Crystal record: Sc2Ga (P63/mmc)

This crystal was built from Sc2Al (P63/mmc) by replacing Al by Ga.

r2SCAN: meta-GGA DFT (VASP), gave the structure
PBEsol: plane-wave DFT (VASP), relaxed for itself
PET-MAD-S 1.6: machine-learned potential, relaxed for itself
WC: plane-wave DFT with the Wu-Cohen GGA (Quantum ESPRESSO), at the r2SCAN geometry

Computing times, on virtual CPUs of a shared Intel Xeon server
Method | k-points | One run
r2SCAN (VASP) | 9×9×7 | not given
r2SCAN (GPAW) | 9×9×7 | 13 min on 8 CPUs
PBEsol (VASP) | 9×9×7 | not given
WC (Quantum ESPRESSO) | 9×9×7 | not given
SCAN (VASP) | 9×9×7 | not given
PET-MAD-S 1.6 | n/a | under 1 s on 1 CPU
One run is the wall time to compute the 6-atom cell from scratch, at fixed geometry with those k-points, plus any analysis of its bands, orbitals and charges, which differs between methods.

The density of states is a broadened average over interpolated bands, and can be 20% or more from the value at the Fermi level itself.

Formation energy (eV/atom): r2SCAN gives −0.549, PBEsol gives −0.516, PET-MAD-S 1.6 gives −0.559
Volume per atom (Å³): r2SCAN gives 20.38, PBEsol gives 19.74, PET-MAD-S 1.6 gives 20.31
Bulk modulus (GPa): PET-MAD-S 1.6 gives 77
Density of states at E_F (states/eV per atom): r2SCAN gives 1.29, PBEsol gives 1.39, WC gives 1.42

It has no band gap in r2SCAN, and the states at the Fermi level are mainly Sc d.

At 0 K, PET-MAD-S 1.6 finds no imaginary vibration in a supercell of 48 atoms.

The crystal is hexagonal (P63/mmc). Its primitive cell in POSCAR format:
Sc2Ga
1.0
4.8046 0 0
-2.4023 4.1609 0
0 0 6.1175
Ga Sc
2 4
Direct
0.3333 0.6667 0.25
0.6667 0.3333 0.75
0 0 0
0 0 0.5
0.3333 0.6667 0.75
0.6667 0.3333 0.25